Relaxed structures: Ir2NiGe4

The outermost plane of Ir on both faces of a (001) film of Ir2NiGe4 was replaced by Co, Ru or Pt. The film has 14 atoms in its cell. They relaxed, at the in-plane lattice that an earlier step gave it.

A (001) film of Ir2NiGe4, about 11 Å thick (on the ordered crystal's own axes), relaxed in PBEsol (our DFT code):
14
Lattice="6.0533 0.0002 0 -1.0518 3.4097 0 0 0 21.9535" pbc="T T F"
Ge 2.648 0.817 6.712
Ir 0.524 2.029 6.682
Ge 4.54 3.268 7.298
Ni 2.496 2.637 8.292
Ge 0.404 1.992 9.144
Ge 3.258 1.005 9.8
Ir 4.523 3.262 9.898
Ir 4.053 1.25 12.056
Ge 0.316 0.097 12.154
Ge 2.119 2.521 12.81
Ni 0.026 1.875 13.661
Ge 4.036 1.245 14.656
Ge 0.927 0.286 15.242
Ir 1.999 2.484 15.271

A (001) film of Ir2NiGe4, about 11 Å thick (on the ordered crystal's own axes), relaxed in optB88-vdW (CP2K):
14
Lattice="6.0533 0.0002 0 -1.0518 3.4097 0 0 0 21.9535" pbc="T T F"
Ge 2.727 0.841 6.432
Ir 0.553 2.038 6.542
Ge 4.545 3.269 7.151
Ni 2.522 2.645 8.187
Ge 0.434 2.001 9.061
Ge 3.266 1.007 9.78
Ir 4.557 3.273 9.867
Ir 4.019 1.24 12.086
Ge 0.309 0.095 12.174
Ge 2.088 2.511 12.893
Ni 0.001 1.867 13.766
Ge 4.031 1.243 14.802
Ir 1.969 2.475 15.412
Ge 0.847 0.261 15.521

A (001) film of Ir2NiGe4, about 11 Å thick (on the ordered crystal's own axes), with Co for the outermost Ir, relaxed in PBEsol (our DFT code):
14
Lattice="6.0533 0.0002 0 -1.0518 3.4097 0 0 0 21.5902" pbc="T T F"
Ge 2.419 0.746 6.65
Co 0.525 2.029 6.593
Ge 4.623 3.293 7.144
Ni 2.509 2.641 8.061
Ge 0.394 1.989 8.915
Ge 3.282 1.012 9.594
Ir 4.52 3.261 9.731
Ir 4.056 1.251 11.859
Ge 0.292 0.09 11.997
Ge 2.129 2.524 12.675
Ni 0.013 1.871 13.529
Ge 3.953 1.219 14.446
Ge 1.156 0.356 14.94
Co 1.998 2.483 14.997

A (001) film of Ir2NiGe4, about 11 Å thick (on the ordered crystal's own axes), with Co for the outermost Ir, relaxed in optB88-vdW (CP2K):
14
Lattice="6.0533 0.0002 0 -1.0518 3.4097 0 0 0 21.5902" pbc="T T F"
Ge 2.526 0.779 6.403
Co 0.549 2.036 6.473
Ge 4.607 3.288 7.001
Ni 2.516 2.643 8.005
Ge 0.405 1.992 8.839
Ge 3.257 1.005 9.604
Ir 4.54 3.267 9.694
Ir 4.036 1.245 11.896
Ge 0.317 0.098 11.986
Ge 2.117 2.52 12.751
Ni 0.007 1.869 13.585
Ge 3.969 1.224 14.59
Co 1.973 2.476 15.117
Ge 1.048 0.323 15.187

A (001) film of Ir2NiGe4, about 11 Å thick (on the ordered crystal's own axes), with Ru for the outermost Ir, relaxed in PBEsol (our DFT code):
14
Lattice="6.0533 0.0002 0 -1.0518 3.4097 0 0 0 21.5902" pbc="T T F"
Ru 0.529 2.03 6.419
Ge 2.627 0.81 6.572
Ge 4.54 3.268 7.117
Ni 2.463 2.627 8.116
Ge 0.341 1.972 8.857
Ge 3.234 0.998 9.635
Ir 4.491 3.253 9.713
Ir 4.085 1.26 11.877
Ge 0.34 0.105 11.955
Ge 2.181 2.54 12.734
Ni 0.06 1.885 13.474
Ge 4.036 1.245 14.473
Ge 0.947 0.292 15.018
Ru 1.993 2.482 15.171

A (001) film of Ir2NiGe4, about 11 Å thick (on the ordered crystal's own axes), with Ru for the outermost Ir, relaxed in optB88-vdW (CP2K):
14
Lattice="6.0533 0.0002 0 -1.0518 3.4097 0 0 0 21.5902" pbc="T T F"
Ge 2.74 0.845 6.3
Ru 0.567 2.042 6.268
Ge 4.55 3.271 6.962
Ni 2.5 2.638 8.013
Ge 0.377 1.983 8.77
Ge 3.241 1 9.621
Ir 4.533 3.265 9.678
Ir 4.043 1.247 11.912
Ge 0.334 0.103 11.969
Ge 2.146 2.529 12.82
Ni 0.022 1.874 13.577
Ge 4.026 1.242 14.628
Ge 0.835 0.257 15.29
Ru 1.956 2.47 15.322

A (001) film of Ir2NiGe4, about 11 Å thick (on the ordered crystal's own axes), with Pt for the outermost Ir, relaxed in PBEsol (our DFT code):
14
Lattice="6.0533 0.0002 0 -1.0518 3.4097 0 0 0 21.5902" pbc="T T F"
Ge 2.716 0.838 6.462
Pt 0.497 2.02 6.524
Ge 4.526 3.263 7.15
Ni 2.491 2.635 8.104
Ge 0.444 2.004 9.05
Ge 3.292 1.016 9.58
Ir 4.537 3.267 9.734
Ir 4.038 1.246 11.856
Ge 0.282 0.087 12.01
Ge 2.079 2.508 12.54
Ni 0.032 1.877 13.486
Ge 4.05 1.249 14.44
Ge 0.858 0.265 15.128
Pt 2.026 2.492 15.067
